Relaxed structures: Hg3Li

One point defect at a time was put into Hg3Li: Hg vacancy; Li-on-Hg antisite. The perfect cell has 24 atoms. Its lattice was held, and the atoms relaxed.

Hg3Li (P63/mmc), relaxed in PBE (VASP):
{"group": "P6_3/mmc", "cell": {"a": 6.589, "c": 4.794}, "sites": [["Hg", "6h", 0.1721, 0.3441, 0.25], ["Li", "2d", "1/3", "2/3", 0.75]]}

A neutral Hg vacancy in Hg3Li (P63/mmc), 24-atom cell, relaxed in PBE (VASP):
23
Lattice="6.5891 0 4.7943 -3.2946 5.7064 4.7943 -3.2946 -5.7064 4.7943" pbc="T T T"
Hg 0.064 -1.931 3.609
Hg -1.64 1.021 3.582
Hg 0.218 1.948 5.773
Li 0.056 -3.82 5.92
Hg -3.212 -3.821 6.026
Hg -1.761 -0.957 5.956
Hg 4.88 -1.047 6.03
Hg 1.674 -0.871 5.96
Li -3.286 1.907 5.993
Li 3.309 1.958 6.066
Hg -1.499 4.921 6.213
Hg -0.254 -2.184 8.324
Hg -1.584 1.015 8.313
Li 3.317 -1.889 8.39
Li -3.392 -1.817 8.362
Hg -4.851 0.974 8.361
Hg 1.713 1.019 8.419
Li 0.025 3.677 8.418
Hg 1.276 -4.834 8.456
Hg 3.382 3.827 8.467
Hg 1.629 -1.061 10.662
Hg -1.662 -0.959 10.787
Hg -0.104 1.941 10.912

A neutral Li-on-Hg antisite in Hg3Li (P63/mmc), 24-atom cell, relaxed in PBE (VASP):
24
Lattice="6.5891 0 4.7943 -3.2946 5.7064 4.7943 -3.2946 -5.7064 4.7943" pbc="T T T"
Hg 0.105 -1.922 3.587
Li 1.503 0.867 3.596
Hg -1.612 1.052 3.604
Li 0.084 -3.844 5.87
Hg -1.77 -0.982 5.904
Hg 0.201 1.997 5.879
Hg -3.221 -3.824 5.989
Hg 1.667 -0.878 5.997
Li -3.223 1.944 5.993
Hg 4.854 -1.042 6.081
Li 3.302 1.994 6.116
Hg -1.465 4.882 6.107
Hg -0.229 -2.172 8.289
Hg -4.852 1.016 8.312
Hg -1.575 0.994 8.278
Li 3.26 -1.922 8.39
Li -3.37 -1.794 8.362
Li 0.056 3.685 8.418
Hg 1.299 -4.819 8.491
Hg 1.749 0.997 8.468
Hg 3.368 3.845 8.502
Hg 1.624 -1.085 10.695
Hg -1.628 -0.94 10.787
Hg -0.127 1.949 10.88
